Relaxed structures: MgMnCu2S4

Films of MgMnCu2S4 with (100) faces were cut to different thicknesses. Each has the bulk's composition, and bare surfaces. Indices refer to the conventional cell of the ordered crystal (I-42m). On the tetragonal axes of the simpler crystal in which Mg and Mn aren't told apart, (100) is of the type {110}. The in-plane lattice was held at the bulk's, and all atoms relaxed.

The (100) surface of MgMnCu2S4 (I-42m), 5.3 Å film, spin-polarized, relaxed in r2SCAN:
16
Lattice="10.5839 0 0 0 5.4006 0 0 0 18.0975" pbc="T T F"
S 8.995 1.704 6.465
S 1.589 3.696 6.465
Mn 0 2.7 7.597
Mg 5.292 2.7 7.933
Cu 8.64 0.25 8.001
Cu 1.944 5.151 8.001
S 6.703 1.133 8.922
S 3.881 4.268 8.922
S 1.411 1.568 9.175
S 9.172 3.833 9.175
Cu 3.348 2.451 10.097
Cu 7.235 2.95 10.097
Mg 0 0 10.164
Mn 5.292 0 10.5
S 3.703 0.996 11.632
S 6.881 4.405 11.632

The (100) surface of MgMnCu2S4 (I-42m), 5.3 Å film, spin-polarized, relaxed in PBEsol:
16
Lattice="10.4208 0 0 0 5.3174 0 0 0 18.0975" pbc="T T F"
S 8.914 1.691 6.558
S 1.507 3.627 6.558
Mn 0 2.659 7.698
Mg 5.21 2.659 7.927
Cu 8.554 0.181 8.048
Cu 1.866 5.136 8.048
S 6.599 1.027 8.893
S 3.822 4.291 8.893
S 1.388 1.632 9.205
S 9.033 3.685 9.205
Cu 3.344 2.477 10.049
Cu 7.077 2.84 10.049
Mg 0 0 10.17
Mn 5.21 0 10.399
S 3.704 0.968 11.54
S 6.717 4.349 11.54

The (100) surface of MgMnCu2S4 (I-42m), 8.0 Å film, spin-polarized, relaxed in r2SCAN:
24
Lattice="10.5839 0 0 0 5.4006 0 0 0 20.7561" pbc="T T F"
S 9.765 1.172 6.335
S 0.818 4.229 6.335
Mn 0 2.7 7.575
Cu 8.595 0.438 7.972
Cu 1.989 4.963 7.972
Mg 5.292 2.7 8.206
S 1.367 1.478 8.914
S 9.216 3.923 8.914
S 6.799 1.207 9.016
S 3.784 4.194 9.016
Mg 0 0 10.378
Mn 5.292 0 10.378
Cu 2.637 2.7 10.378
Cu 7.947 2.7 10.378
S 3.784 1.207 11.74
S 6.799 4.194 11.74
S 9.216 1.478 11.842
S 1.367 3.923 11.842
Mg 5.292 2.7 12.55
Cu 1.989 0.438 12.784
Cu 8.595 4.963 12.784
Mn 0 2.7 13.181
S 0.818 1.172 14.421
S 9.765 4.229 14.421

The (100) surface of MgMnCu2S4 (I-42m), 8.0 Å film, spin-polarized, relaxed in PBEsol:
24
Lattice="10.4208 0 0 0 5.3174 0 0 0 20.7561" pbc="T T F"
S 9.721 1.107 6.358
S 0.7 4.211 6.358
Mn 0 2.659 7.588
Cu 8.535 0.495 8.027
Cu 1.886 4.822 8.027
Mg 5.21 2.659 8.331
S 1.358 1.488 8.884
S 9.062 3.83 8.884
S 6.724 1.132 9.063
S 3.697 4.186 9.063
Mg 0 0 10.378
Mn 5.21 0 10.378
Cu 2.605 2.659 10.378
Cu 7.816 2.659 10.378
S 3.697 1.132 11.693
S 6.724 4.186 11.693
S 9.062 1.488 11.873
S 1.358 3.83 11.873
Mg 5.21 2.659 12.425
Cu 1.886 0.495 12.729
Cu 8.535 4.822 12.729
Mn 0 2.659 13.168
S 0.7 1.107 14.398
S 9.721 4.211 14.398

The (100) surface of MgMnCu2S4 (I-42m), 10.6 Å film, spin-polarized, relaxed in r2SCAN:
32
Lattice="10.5839 0 0 0 5.4006 0 0 0 23.4147" pbc="T T F"
S 9.805 0.714 6.252
S 0.779 4.687 6.252
Mn 0 2.7 7.396
Cu 8.464 0.244 7.924
Cu 2.12 5.157 7.924
S 6.769 1.108 8.948
S 1.359 1.589 8.93
S 9.225 3.812 8.93
S 3.815 4.293 8.948
Mg 5.292 2.7 9.794
Mg 0 0 10.204
Cu 8.052 2.495 10.332
Cu 2.532 2.905 10.332
Mn 5.292 0 10.394
S 3.928 1.493 11.561
S 6.656 3.907 11.561
S 9.22 1.207 11.854
S 1.364 4.193 11.854
Mn 0 2.7 13.021
Cu 2.76 0.205 13.083
Cu 7.824 5.196 13.083
Mg 5.292 2.7 13.211
Mg 0 0 13.62
S 6.651 1.112 14.485
S 1.477 1.592 14.466
S 9.107 3.808 14.466
S 3.933 4.289 14.485
Cu 3.172 2.457 15.491
Cu 7.412 2.944 15.491
Mn 5.292 0 16.019
S 4.513 1.987 17.162
S 6.071 3.414 17.162

The (100) surface of MgMnCu2S4 (I-42m), 10.6 Å film, spin-polarized, relaxed in PBEsol:
32
Lattice="10.4208 0 0 0 5.3174 0 0 0 23.4147" pbc="T T F"
S 9.695 0.773 6.258
S 0.726 4.544 6.258
Mn 0 2.659 7.455
Cu 8.427 0.308 7.956
Cu 1.994 5.009 7.956
S 1.33 1.582 8.921
S 9.091 3.735 8.921
S 6.689 1.002 9.019
S 3.732 4.316 9.019
Mg 5.21 2.659 9.724
Mg 0 0 10.236
Cu 7.929 2.445 10.336
Cu 2.491 2.872 10.336
Mn 5.21 0 10.411
S 3.855 1.442 11.528
S 6.566 3.875 11.528
S 9.065 1.217 11.887
S 1.356 4.101 11.887
Mn 0 2.659 13.003
Cu 2.719 0.213 13.079
Cu 7.702 5.104 13.079
Mg 5.21 2.659 13.179
Mg 0 0 13.691
S 1.479 1.657 14.396
S 8.942 3.66 14.396
S 6.54 1.076 14.494
S 3.88 4.241 14.494
Cu 3.217 2.351 15.459
Cu 7.204 2.967 15.459
Mn 5.21 0 15.96
S 4.484 1.885 17.157
S 5.937 3.432 17.157

The (100) surface of MgMnCu2S4 (I-42m), 13.3 Å film, spin-polarized, relaxed in r2SCAN:
40
Lattice="10.5839 0 0 0 5.4006 0 0 0 26.0733" pbc="T T F"
S 9.827 0.734 6.175
S 0.757 4.667 6.175
Mn 0 2.7 7.393
Cu 8.508 0.324 7.876
Cu 2.076 5.077 7.876
S 6.79 1.182 8.876
S 1.325 1.509 8.899
S 9.259 3.891 8.899
S 3.793 4.219 8.876
Mg 5.292 2.7 9.82
Mn 5.292 0 10.21
Mg 0 0 10.342
Cu 8.066 2.586 10.279
Cu 2.518 2.814 10.279
S 3.938 1.38 11.518
S 6.646 4.021 11.518
S 9.169 1.359 11.793
S 1.415 4.041 11.793
Cu 2.708 0 13.037
Cu 7.876 0 13.037
Mn 0 2.7 13.037
Mg 5.292 2.7 13.037
S 1.415 1.359 14.281
S 9.169 4.041 14.281
S 6.646 1.38 14.556
S 3.938 4.021 14.556
Mg 0 0 15.731
Cu 2.518 2.586 15.794
Cu 8.066 2.814 15.794
Mn 5.292 0 15.864
Mg 5.292 2.7 16.253
S 3.793 1.182 17.197
S 9.259 1.509 17.174
S 1.325 3.891 17.174
S 6.79 4.219 17.197
Cu 2.076 0.324 18.198
Cu 8.508 5.077 18.198
Mn 0 2.7 18.68
S 0.757 0.734 19.898
S 9.827 4.667 19.898

The (100) surface of MgMnCu2S4 (I-42m), 13.3 Å film, spin-polarized, relaxed in PBEsol:
40
Lattice="10.4208 0 0 0 5.3174 0 0 0 26.0733" pbc="T T F"
S 9.732 0.805 6.209
S 0.689 4.513 6.209
Mn 0 2.659 7.484
Cu 8.492 0.419 7.947
Cu 1.929 4.898 7.947
S 1.281 1.487 8.915
S 9.14 3.831 8.915
S 6.716 1.066 8.979
S 3.705 4.252 8.979
Mg 5.21 2.659 9.766
Mn 5.21 0 10.279
Cu 7.937 2.548 10.296
Cu 2.483 2.77 10.296
Mg 0 0 10.409
S 3.849 1.329 11.519
S 6.572 3.988 11.519
S 9.029 1.39 11.86
S 1.392 3.927 11.86
Cu 2.698 0 13.037
Cu 7.722 0 13.037
Mn 0 2.659 13.037
Mg 5.21 2.659 13.037
S 1.392 1.39 14.213
S 9.029 3.927 14.213
S 6.572 1.329 14.554
S 3.849 3.988 14.554
Mg 0 0 15.664
Mn 5.21 0 15.794
Cu 2.483 2.548 15.778
Cu 7.937 2.77 15.778
Mg 5.21 2.659 16.308
S 3.705 1.066 17.094
S 6.716 4.252 17.094
S 9.14 1.487 17.158
S 1.281 3.831 17.158
Cu 1.929 0.419 18.126
Cu 8.492 4.898 18.126
Mn 0 2.659 18.589
S 0.689 0.805 19.864
S 9.732 4.513 19.864
